Relaxed structures: PbSn4S2Te3

In PbSn4S2Te3, every Pb atom was replaced by Ge or Cd. Each began in the structure of PbSn4S2Te3, and the atoms and the lattice relaxed within its symmetry.

PbSn4S2Te3 (I4/mmm), unstable to distortion according to a learned potential, relaxed in PBEsol:
{"group": "I4/mmm", "cell": {"a": 4.344, "c": 30.562}, "sites": [["Pb", "2a", 0, 0, 0], ["S", "4e", 0, 0, 0.1006], ["Sn", "4e", 0, 0, 0.191], ["Sn", "4e", 0, 0, 0.3984], ["Te", "2b", 0, 0, 0.5], ["Te", "4e", 0, 0, 0.2982]]}

PbSn4S2Te3 (I4/mmm), unstable to distortion according to a learned potential, relaxed in HSE06:
{"group": "I4/mmm", "cell": {"a": 4.4, "c": 31.0}, "sites": [["Pb", "2a", 0, 0, 0], ["S", "4e", 0, 0, 0.1015], ["Sn", "4e", 0, 0, 0.1903], ["Sn", "4e", 0, 0, 0.3976], ["Te", "2b", 0, 0, 0.5], ["Te", "4e", 0, 0, 0.2995]]}

PbSn4S2Te3 (I4/mmm), unstable to distortion according to a learned potential, relaxed in HSEsol:
{"group": "I4/mmm", "cell": {"a": 4.345, "c": 30.571}, "sites": [["Pb", "2a", 0, 0, 0], ["S", "4e", 0, 0, 0.101], ["Sn", "4e", 0, 0, 0.1909], ["Sn", "4e", 0, 0, 0.3981], ["Te", "2b", 0, 0, 0.5], ["Te", "4e", 0, 0, 0.2987]]}

GeSn4S2Te3 (I4/mmm), unstable to distortion according to a learned potential, relaxed in PBEsol:
{"group": "I4/mmm", "cell": {"a": 4.244, "c": 30.099}, "sites": [["Ge", "2a", 0, 0, 0], ["S", "4e", 0, 0, 0.0937], ["Sn", "4e", 0, 0, 0.1887], ["Sn", "4e", 0, 0, 0.4006], ["Te", "2b", 0, 0, 0.5], ["Te", "4e", 0, 0, 0.2959]]}

GeSn4S2Te3 (I4/mmm), unstable to distortion according to a learned potential, relaxed in HSE06:
{"group": "I4/mmm", "cell": {"a": 4.297, "c": 30.403}, "sites": [["Ge", "2a", 0, 0, 0], ["S", "4e", 0, 0, 0.094], ["Sn", "4e", 0, 0, 0.1903], ["Sn", "4e", 0, 0, 0.4009], ["Te", "2b", 0, 0, 0.5], ["Te", "4e", 0, 0, 0.2966]]}

GeSn4S2Te3 (I4/mmm), unstable to distortion according to a learned potential, relaxed in HSEsol:
{"group": "I4/mmm", "cell": {"a": 4.247, "c": 30.06}, "sites": [["Ge", "2a", 0, 0, 0], ["S", "4e", 0, 0, 0.0938], ["Sn", "4e", 0, 0, 0.19], ["Sn", "4e", 0, 0, 0.4009], ["Te", "2b", 0, 0, 0.5], ["Te", "4e", 0, 0, 0.2962]]}

CdSn4S2Te3 (I4/mmm), unstable to distortion according to a learned potential, relaxed in PBEsol:
{"group": "I4/mmm", "cell": {"a": 4.234, "c": 30.709}, "sites": [["Cd", "2a", 0, 0, 0], ["S", "4e", 0, 0, 0.1006], ["Sn", "4e", 0, 0, 0.1893], ["Sn", "4e", 0, 0, 0.3996], ["Te", "2b", 0, 0, 0.5], ["Te", "4e", 0, 0, 0.2978]]}

CdSn4S2Te3 (I4/mmm), unstable to distortion according to a learned potential, relaxed in HSE06:
{"group": "I4/mmm", "cell": {"a": 4.28, "c": 31.468}, "sites": [["Cd", "2a", 0, 0, 0], ["S", "4e", 0, 0, 0.1034], ["Sn", "4e", 0, 0, 0.1888], ["Sn", "4e", 0, 0, 0.3984], ["Te", "2b", 0, 0, 0.5], ["Te", "4e", 0, 0, 0.2999]]}

CdSn4S2Te3 (I4/mmm), unstable to distortion according to a learned potential, relaxed in HSEsol:
{"group": "I4/mmm", "cell": {"a": 4.231, "c": 30.851}, "sites": [["Cd", "2a", 0, 0, 0], ["S", "4e", 0, 0, 0.1021], ["Sn", "4e", 0, 0, 0.1895], ["Sn", "4e", 0, 0, 0.399], ["Te", "2b", 0, 0, 0.5], ["Te", "4e", 0, 0, 0.299]]}

CdSn4S2Te3 (I4/mmm), held on the lattice of PbSn4S2Te3, relaxed in r2SCAN:
{"group": "I4/mmm", "cell": {"a": 4.408, "c": 31.024}, "sites": [["Cd", "2a", 0, 0, 0], ["S", "4e", 0, 0, 0.1009], ["Sn", "4e", 0, 0, 0.1888], ["Sn", "4e", 0, 0, 0.3993], ["Te", "2b", 0, 0, 0.5], ["Te", "4e", 0, 0, 0.3001]]}

CdSn4S2Te3 (I4/mmm), held on the lattice of PbSn4S2Te3, relaxed in PBEsol:
{"group": "I4/mmm", "cell": {"a": 4.344, "c": 30.561}, "sites": [["Cd", "2a", 0, 0, 0], ["S", "4e", 0, 0, 0.0997], ["Sn", "4e", 0, 0, 0.1898], ["Sn", "4e", 0, 0, 0.3996], ["Te", "2b", 0, 0, 0.5], ["Te", "4e", 0, 0, 0.2982]]}

CdSn4S2Te3 (I4/mmm), held on the lattice of PbSn4S2Te3, relaxed in HSE06:
{"group": "I4/mmm", "cell": {"a": 4.402, "c": 30.985}, "sites": [["Cd", "2a", 0, 0, 0], ["S", "4e", 0, 0, 0.1013], ["Sn", "4e", 0, 0, 0.189], ["Sn", "4e", 0, 0, 0.3987], ["Te", "2b", 0, 0, 0.5], ["Te", "4e", 0, 0, 0.2997]]}

CdSn4S2Te3 (I4/mmm), held on the lattice of PbSn4S2Te3, relaxed in HSEsol:
{"group": "I4/mmm", "cell": {"a": 4.348, "c": 30.556}, "sites": [["Cd", "2a", 0, 0, 0], ["S", "4e", 0, 0, 0.1002], ["Sn", "4e", 0, 0, 0.1897], ["Sn", "4e", 0, 0, 0.3993], ["Te", "2b", 0, 0, 0.5], ["Te", "4e", 0, 0, 0.299]]}
